Relaxed structures: TaW3

In TaW3, every W atom was replaced by Al or Mo. Each began in the structure of TaW3, and the atoms and the lattice relaxed within its symmetry.

TaW3 (Cmmm), relaxed in LDA (GPAW):
{"group": "Cmmm", "cell": {"a": 3.154, "b": 4.473, "c": 8.919}, "sites": [["Ta", "2c", 0, 0.5, 0.5], ["W", "2b", 0, 0.5, 0], ["W", "4k", 0, 0, 0.245]]}

TaW3 (Cmmm), relaxed in LAK (VASP):
{"group": "Cmmm", "cell": {"a": 3.214, "b": 4.582, "c": 9.082}, "sites": [["Ta", "2c", 0, 0.5, 0.5], ["W", "2b", 0, 0.5, 0], ["W", "4k", 0, 0, 0.2434]]}

TaAl3 (P4/mmm), relaxed in PBEsol (VASP):
{"group": "P4/mmm", "cell": {"a": 2.782, "c": 8.491}, "sites": [["Al", "1c", 0.5, 0.5, 0], ["Al", "2g", 0, 0, 0.2545], ["Ta", "1d", 0.5, 0.5, 0.5]]}

TaMo3 (Cmmm), relaxed in PBEsol (VASP):
{"group": "Cmmm", "cell": {"a": 3.164, "b": 4.508, "c": 8.897}, "sites": [["Mo", "2b", 0, 0.5, 0], ["Mo", "4k", 0, 0, 0.244], ["Ta", "2c", 0, 0.5, 0.5]]}

TaMo3 (Cmmm), relaxed in LDA (GPAW):
{"group": "Cmmm", "cell": {"a": 3.138, "b": 4.471, "c": 8.828}, "sites": [["Mo", "2b", 0, 0.5, 0], ["Mo", "4k", 0, 0, 0.2441], ["Ta", "2c", 0, 0.5, 0.5]]}

TaMo3 (Cmmm), relaxed in LAK (VASP):
{"group": "Cmmm", "cell": {"a": 3.231, "b": 4.62, "c": 9.064}, "sites": [["Mo", "2b", 0, 0.5, 0], ["Mo", "4k", 0, 0, 0.2439], ["Ta", "2c", 0, 0.5, 0.5]]}

TaAl3 (Cmmm), held on the lattice of TaW3, relaxed in PBEsol (VASP):
{"group": "Cmmm", "cell": {"a": 3.179, "b": 4.51, "c": 8.992}, "sites": [["Al", "2b", 0, 0.5, 0], ["Al", "4k", 0, 0, 0.2536], ["Ta", "2c", 0, 0.5, 0.5]]}
